Relaxed structures: WTe2

The amount of P in WTe2 was varied, by putting it in place of one Te atom in cells of 24 and 6 atoms. In each cell the atoms and the lattice relaxed.

P substituting for Te in WTe2 (P63/mmc), 6.25% P, relaxed in rev-vdW-DF2 (VASP):
{"group": "P3m1", "cell": {"a": 7.052, "c": 13.897}, "sites": [["P", "1a", 0, 0, 0.8602], ["Te", "1a", 0, 0, 0.6162], ["Te", "1c", "2/3", "1/3", 0.1161], ["Te", "1c", "2/3", "1/3", 0.3781], ["Te", "3d", 0.0005, 0.5002, 0.6262], ["Te", "3d", 0.0026, 0.5013, 0.8852], ["Te", "3d", 0.1654, 0.3308, 0.1155], ["Te", "3d", 0.1673, 0.3345, 0.3786], ["W", "1a", 0, 0, 0.2479], ["W", "1c", "2/3", "1/3", 0.7562], ["W", "3d", 0.0008, 0.5004, 0.2464], ["W", "3d", 0.1585, 0.3169, 0.7566]]}

P substituting for Te in WTe2 (P63/mmc), 25% P, relaxed in rev-vdW-DF2 (VASP):
6
Lattice="3.4836 0 0 -1.7418 3.0169 0 0 0 13.4452" pbc="T T T"
Te 1.742 1.006 1.406
W 0 2.011 3.255
Te 1.742 1.006 5.099
Te 0 2.011 8.466
W 1.742 1.006 10.38
P 0 2.011 11.73
